Relaxed structures: KNbO3

In KNbO3, every O atom was replaced by S or Se. Each began in the structure of KNbO3, and the atoms and the lattice relaxed within its symmetry.

KNbO3 (Pm-3m), unstable to distortion according to a learned potential, relaxed in r2SCAN (VASP):
{"group": "Pm-3m", "cell": {"a": 3.997}, "sites": [["K", "1a", 0, 0, 0], ["Nb", "1b", 0.5, 0.5, 0.5], ["O", "3c", 0, 0.5, 0.5]]}

KNbO3 (Pm-3m), unstable to distortion according to a learned potential, relaxed in LDA (Quantum ESPRESSO):
{"group": "Pm-3m", "cell": {"a": 3.954}, "sites": [["K", "1a", 0, 0, 0], ["Nb", "1b", 0.5, 0.5, 0.5], ["O", "3c", 0, 0.5, 0.5]]}

KNbO3 (Pm-3m), unstable to distortion according to a learned potential, relaxed in vdW-DF3-opt2 (Quantum ESPRESSO):
{"group": "Pm-3m", "cell": {"a": 4.002}, "sites": [["K", "1a", 0, 0, 0], ["Nb", "1b", 0.5, 0.5, 0.5], ["O", "3c", 0, 0.5, 0.5]]}

KNbO3 (Pm-3m), unstable to distortion according to a learned potential, relaxed in SCAN (VASP):
{"group": "Pm-3m", "cell": {"a": 3.991}, "sites": [["K", "1a", 0, 0, 0], ["Nb", "1b", 0.5, 0.5, 0.5], ["O", "3c", 0, 0.5, 0.5]]}

KNbS3 (Pm-3m), unstable to distortion according to a learned potential, relaxed in r2SCAN (VASP):
{"group": "Pm-3m", "cell": {"a": 4.855}, "sites": [["K", "1a", 0, 0, 0], ["Nb", "1b", 0.5, 0.5, 0.5], ["S", "3c", 0, 0.5, 0.5]]}

KNbS3 (Pm-3m), unstable to distortion according to a learned potential, relaxed in PBEsol (GPAW):
{"group": "Pm-3m", "cell": {"a": 4.814}, "sites": [["K", "1a", 0, 0, 0], ["Nb", "1b", 0.5, 0.5, 0.5], ["S", "3c", 0, 0.5, 0.5]]}

KNbS3 (Pm-3m), unstable to distortion according to a learned potential, relaxed in LDA (Quantum ESPRESSO):
{"group": "Pm-3m", "cell": {"a": 4.771}, "sites": [["K", "1a", 0, 0, 0], ["Nb", "1b", 0.5, 0.5, 0.5], ["S", "3c", 0, 0.5, 0.5]]}

KNbS3 (Pm-3m), unstable to distortion according to a learned potential, relaxed in vdW-DF3-opt2 (Quantum ESPRESSO):
{"group": "Pm-3m", "cell": {"a": 4.837}, "sites": [["K", "1a", 0, 0, 0], ["Nb", "1b", 0.5, 0.5, 0.5], ["S", "3c", 0, 0.5, 0.5]]}

KNbS3 (Pm-3m), unstable to distortion according to a learned potential, relaxed in SCAN (VASP):
{"group": "Pm-3m", "cell": {"a": 4.847}, "sites": [["K", "1a", 0, 0, 0], ["Nb", "1b", 0.5, 0.5, 0.5], ["S", "3c", 0, 0.5, 0.5]]}

KNbS3 (Pm-3m), unstable to distortion according to a learned potential, relaxed in HSE06 (VASP):
{"group": "Pm-3m", "cell": {"a": 4.832}, "sites": [["K", "1a", 0, 0, 0], ["Nb", "1b", 0.5, 0.5, 0.5], ["S", "3c", 0, 0.5, 0.5]]}

KNbSe3 (Pm-3m), unstable to distortion according to a learned potential, relaxed in r2SCAN (VASP):
{"group": "Pm-3m", "cell": {"a": 5.097}, "sites": [["K", "1a", 0, 0, 0], ["Nb", "1b", 0.5, 0.5, 0.5], ["Se", "3c", 0, 0.5, 0.5]]}

KNbSe3 (Pm-3m), unstable to distortion according to a learned potential, relaxed in PBEsol (GPAW):
{"group": "Pm-3m", "cell": {"a": 5.052}, "sites": [["K", "1a", 0, 0, 0], ["Nb", "1b", 0.5, 0.5, 0.5], ["Se", "3c", 0, 0.5, 0.5]]}

KNbSe3 (Pm-3m), unstable to distortion according to a learned potential, relaxed in LDA (Quantum ESPRESSO):
{"group": "Pm-3m", "cell": {"a": 5.004}, "sites": [["K", "1a", 0, 0, 0], ["Nb", "1b", 0.5, 0.5, 0.5], ["Se", "3c", 0, 0.5, 0.5]]}

KNbSe3 (Pm-3m), unstable to distortion according to a learned potential, relaxed in vdW-DF3-opt2 (Quantum ESPRESSO):
{"group": "Pm-3m", "cell": {"a": 5.082}, "sites": [["K", "1a", 0, 0, 0], ["Nb", "1b", 0.5, 0.5, 0.5], ["Se", "3c", 0, 0.5, 0.5]]}

KNbSe3 (Pm-3m), unstable to distortion according to a learned potential, relaxed in SCAN (VASP):
{"group": "Pm-3m", "cell": {"a": 5.087}, "sites": [["K", "1a", 0, 0, 0], ["Nb", "1b", 0.5, 0.5, 0.5], ["Se", "3c", 0, 0.5, 0.5]]}

KNbSe3 (Pm-3m), unstable to distortion according to a learned potential, relaxed in HSE06 (VASP):
{"group": "Pm-3m", "cell": {"a": 5.074}, "sites": [["K", "1a", 0, 0, 0], ["Nb", "1b", 0.5, 0.5, 0.5], ["Se", "3c", 0, 0.5, 0.5]]}
